Relaxed structures: Pt2SSe3

The S and Se atoms of Pt2SSe3 were arranged in different patterns on the sites that they share. All patterns used one cell of 12 atoms with 8 of these sites, and the atoms and the lattice relaxed.

Pt2SSe3 (P-3m1), P-3m1 order with 25% unlike pairs, relaxed in PBE+D3(BJ) (VASP):
{"group": "P-3m1", "cell": {"a": 3.723, "c": 19.096}, "sites": [["Pt", "1a", 0, 0, 0], ["Pt", "1b", 0, 0, 0.5], ["Pt", "2c", 0, 0, 0.2567], ["S", "2d", "1/3", "2/3", 0.6825], ["Se", "2d", "1/3", "2/3", 0.1894], ["Se", "2d", "1/3", "2/3", 0.4319], ["Se", "2d", "1/3", "2/3", 0.9315]]}

Pt2SSe3 (P-3m1), P-3m1 order with 12% unlike pairs, relaxed in PBE+D3(BJ) (VASP):
{"group": "P-3m1", "cell": {"a": 3.722, "c": 19.101}, "sites": [["Pt", "1a", 0, 0, 0], ["Pt", "1b", 0, 0, 0.5], ["Pt", "2c", 0, 0, 0.243], ["S", "2d", "1/3", "2/3", 0.9403], ["Se", "2d", "1/3", "2/3", 0.1746], ["Se", "2d", "1/3", "2/3", 0.4315], ["Se", "2d", "1/3", "2/3", 0.6887]]}
